Crystal record: Hf3Ti3C4 (P3m1)

The starting structure is that of Ti3C2 (P6_3/mmc), with half of the Ti replaced by Hf in one ordered arrangement.

Method
Structure relaxed by PBEsol in the program GPAW. Relaxed separately: the machine-learned potential MACE-MPA-0.

Computing times, on virtual CPUs of a shared server
Method | k-points | One run
PBEsol (GPAW) | 11×11×2 | 92 s on 8 CPUs
r2SCAN (VASP) | 11×11×2 | not given
MACE-MPA-0 | n/a | under 1 s on 1 CPU
One run is the wall time to compute the 10-atom cell from scratch, at fixed geometry with those k-points, plus any analysis of its bands, orbitals and charges, which differs between methods.

A machine-learned potential finds that this structure, once disturbed, distorts and gains at least 55 meV per atom. The density of states is a broadened average over interpolated bands, and can be 20% or more from the value at the Fermi level itself. The orbitals' densities at the program's own Fermi level add up to more than the PBEsol density of states. Two such values in three are over 10% too low, and some by half. The formation energy's elemental references include diamond-cubic C.

Structure
data_Hf3Ti3C4
_symmetry_space_group_name_H-M 'P3m1'
_symmetry_Int_Tables_number 156
_cell_length_a 3.163
_cell_length_b 3.163
_cell_length_c 15.633
_cell_angle_alpha 90
_cell_angle_beta 90
_cell_angle_gamma 120
loop_
_atom_site_label
_atom_site_fract_x
_atom_site_fract_y
_atom_site_fract_z
C1 0.6667 0.3333 0.9127
C2 0.3333 0.6667 0.4223
C3 0.6667 0.3333 0.5831
C4 0.3333 0.6667 0.0925
Ti1 0.6667 0.3333 0.1572
Ti2 0.3333 0.6667 0.6476
Ti3 0 0 0.5015
Hf1 0.3333 0.6667 0.8361
Hf2 0.6667 0.3333 0.3456
Hf3 0 0 0.0015

Properties
Method | Formation energy (eV/atom) | Volume per atom (Å³) | Density of states at E_F (states/eV per atom)
PBEsol | −0.726 | 13.55 | 0.26
MACE-MPA-0 | −0.718 | 13.95 | n/a

It has no band gap in PBEsol, and the states at the Fermi level are mainly Ti d and Hf d.

Stability
At 0 K, MACE-MPA-0 finds it unstable, with imaginary vibration at the zone centre (down to 40i cm⁻¹).